Relaxed structures: OCl2

In OCl2 at 0.5 GPa, every Cl atom was replaced by F, Br or I. Each began in the structure of OCl2, and the atoms and the lattice relaxed at 0.5 GPa within its symmetry.

OCl2 (I41/amd), at 0.5 GPa, relaxed in r2SCAN+D3(BJ) (VASP):
{"group": "I4_1/amd", "origin": 2, "cell": {"a": 7.479, "c": 8.785}, "sites": [["Cl", "16h", 0, 0.0584, 0.1984], ["O", "8e", 0, 0.25, 0.091]]}

OCl2 (I41/amd), at 0.5 GPa, relaxed in rev-vdW-DF2 (Quantum ESPRESSO):
{"group": "I4_1/amd", "origin": 2, "cell": {"a": 7.427, "c": 8.792}, "sites": [["Cl", "16h", 0, 0.0526, 0.204], ["O", "8e", 0, 0.25, 0.0941]]}

OF2 (I41/amd), at 0.5 GPa, relaxed in r2SCAN+D3(BJ) (VASP) (doubtful):
{"group": "I4_1/amd", "origin": 2, "cell": {"a": 6.921, "c": 7.256}, "sites": [["F", "16h", 0, 0.0883, 0.1914], ["O", "8e", 0, 0.25, 0.0716]]}

OF2 (I41/amd), at 0.5 GPa, relaxed in rev-vdW-DF2 (Quantum ESPRESSO):
{"group": "I4_1/amd", "origin": 2, "cell": {"a": 6.975, "c": 7.627}, "sites": [["F", "16h", 0, 0.0872, 0.1935], ["O", "8e", 0, 0.25, 0.0784]]}

OBr2 (I41/amd), at 0.5 GPa, relaxed in r2SCAN+D3(BJ) (VASP):
{"group": "I4_1/amd", "origin": 2, "cell": {"a": 7.8, "c": 9.039}, "sites": [["Br", "16h", 0, 0.0455, 0.2051], ["O", "8e", 0, 0.25, 0.0933]]}

OBr2 (I41/amd), at 0.5 GPa, relaxed in rev-vdW-DF2 (Quantum ESPRESSO):
{"group": "I4_1/amd", "origin": 2, "cell": {"a": 7.723, "c": 8.905}, "sites": [["Br", "16h", 0, 0.035, 0.2152], ["O", "8e", 0, 0.25, 0.0999]]}

OI2 (I41/amd), at 0.5 GPa, relaxed in r2SCAN+D3(BJ) (VASP) (doubtful):
{"group": "I4_1/amd", "origin": 2, "cell": {"a": 8.417, "c": 9.048}, "sites": [["I", "16h", 0, 0.0316, 0.2185], ["O", "8e", 0, 0.25, 0.1076]]}

OI2 (I41/amd), at 0.5 GPa, relaxed in rev-vdW-DF2 (Quantum ESPRESSO):
{"group": "I4_1/amd", "origin": 2, "cell": {"a": 8.332, "c": 8.768}, "sites": [["I", "16h", 0, 0.0137, 0.2375], ["O", "8e", 0, 0.25, 0.1184]]}
